Orthorhombic Mn2NiPdAl4 from first principles

Mn2NiPdAl4 was modelled from MnPdAl2 (P4/mmm) by making a 1 + 1 superlattice of Pd and Ni (100) planes.

How was it computed?
The geometry is from PBEsol (VASP, 500 eV cutoff) under symmetry constraints. Values from the machine-learned potential MACE-MPA-0 follow a separate relaxation.

Computing times, on virtual CPUs of a shared Intel Xeon server
Method | k-points | One run
PBEsol (VASP) | 13×7×6 | not given
LAK (VASP) | 13×7×6 | not given
MACE-MPA-0 | n/a | under 1 s on 1 CPU
PBEsol+DMFT (w2dynamics) | 12×6×6 | 12 min on 16 CPUs
One run is the wall time to compute the 8-atom cell from scratch, at fixed geometry with those k-points, plus any analysis of its bands, orbitals and charges, which differs between methods. DMFT's k-points and times are for primitive cells, which can have fewer atoms, and one run covers its bands and all the iterations of its loop.

The formation energy's elemental references include antiferromagnetic fcc Mn. The anisotropy is the energy with the spins across an axis, as a mean over such directions, less that with them along it. Here that axis is the orthorhombic axis of 6.48 Å. It is the spin-orbit part alone, with no dipolar or shape energy, for a perfectly ordered crystal at 0 K, from the magnetic force theorem on a finer k-mesh than the one listed (in the first method, 23×12×10). In tests on 17 metals, PBEsol gave the measured sign for 16, but came within a factor of two for only 10. Bulk Mn2NiPdAl4 (1 + 1 superlattice) was computed with parallel spins. At its relaxed geometry under PBEsol, one antiparallel start ends about 220 meV per magnetic atom higher, and no other order was tried.

What does the calculation predict?
Property | Method and value
Formation energy (eV/atom) | PBEsol gives −0.506, MACE-MPA-0 gives −0.516
Spin moment per atom (μB) | PBEsol gives 0.51
Volume per atom (Å³) | PBEsol gives 12.79, MACE-MPA-0 gives 13.18
Magnetocrystalline anisotropy (positive for an easy axis), in meV/atom | PBEsol gives 0.115

It has no band gap in PBEsol. LAK in the program VASP disagrees on the spin moment per atom, giving 0.81 μB. Dynamical mean-field theory (PBEsol+DMFT in w2dynamics; U = 6 eV and J = 0.76 eV on Mn d; U = 8.5 eV and J = 0.93 eV on Ni d) describes the paramagnet at 600 K. Such results depend on U and J. The paramagnet is a bad metal, in which d electrons of Mn scatter too strongly to form quasiparticles, so it has no mass enhancement. It has unscreened d moments of up to 2.4 μB.

What is known of its stability?
At 0 K, MACE-MPA-0 finds no imaginary vibration in a supercell of 16 atoms.

Where are the atoms?
data_Mn2NiPdAl4
_symmetry_space_group_name_H-M 'Pmmm'
_symmetry_Int_Tables_number 47
_cell_length_a 2.81
_cell_length_b 5.624
_cell_length_c 6.476
_cell_angle_alpha 90
_cell_angle_beta 90
_cell_angle_gamma 90
loop_
_atom_site_label
_atom_site_fract_x
_atom_site_fract_y
_atom_site_fract_z
Al1 0.5 0.2409 0.2507
Mn1 0 0 0
Mn2 0 0.5 0
Ni1 0 0 0.5
Pd1 0 0.5 0.5